Relaxed structures: CsTlCl3

In CsTlCl3, every Cs atom was replaced by Li or Na. Each began in the structure of CsTlCl3, and the atoms and the lattice relaxed within its symmetry.

LiTlCl3 (Fm-3m), unstable to distortion according to a learned potential, relaxed in PBEsol (VASP):
{"group": "Fm-3m", "cell": {"a": 10.891}, "sites": [["Cl", "24e", 0, 0, 0.2376], ["Li", "8c", 0.25, 0.25, 0.25], ["Tl", "4a", 0, 0, 0], ["Tl", "4b", 0, 0, 0.5]]}

LiTlCl3 (Fm-3m), unstable to distortion according to a learned potential, relaxed in rSCAN (VASP):
{"group": "Fm-3m", "cell": {"a": 11.031}, "sites": [["Cl", "24e", 0, 0, 0.235], ["Li", "8c", 0.25, 0.25, 0.25], ["Tl", "4a", 0, 0, 0], ["Tl", "4b", 0, 0, 0.5]]}

LiTlCl3 (Fm-3m), unstable to distortion according to a learned potential, relaxed in LDA (SIESTA):
{"group": "Fm-3m", "cell": {"a": 10.758}, "sites": [["Cl", "24e", 0, 0, 0.2405], ["Li", "8c", 0.25, 0.25, 0.25], ["Tl", "4a", 0, 0, 0], ["Tl", "4b", 0, 0, 0.5]]}

NaTlCl3 (Fm-3m), unstable to distortion according to a learned potential, relaxed in PBEsol (VASP):
{"group": "Fm-3m", "cell": {"a": 10.914}, "sites": [["Cl", "24e", 0, 0, 0.2374], ["Na", "8c", 0.25, 0.25, 0.25], ["Tl", "4a", 0, 0, 0], ["Tl", "4b", 0, 0, 0.5]]}

NaTlCl3 (Fm-3m), unstable to distortion according to a learned potential, relaxed in rSCAN (VASP):
{"group": "Fm-3m", "cell": {"a": 11.042}, "sites": [["Cl", "24e", 0, 0, 0.2349], ["Na", "8c", 0.25, 0.25, 0.25], ["Tl", "4a", 0, 0, 0], ["Tl", "4b", 0, 0, 0.5]]}

NaTlCl3 (Fm-3m), unstable to distortion according to a learned potential, relaxed in LDA (SIESTA):
{"group": "Fm-3m", "cell": {"a": 10.777}, "sites": [["Cl", "24e", 0, 0, 0.2404], ["Na", "8c", 0.25, 0.25, 0.25], ["Tl", "4a", 0, 0, 0], ["Tl", "4b", 0, 0, 0.5]]}
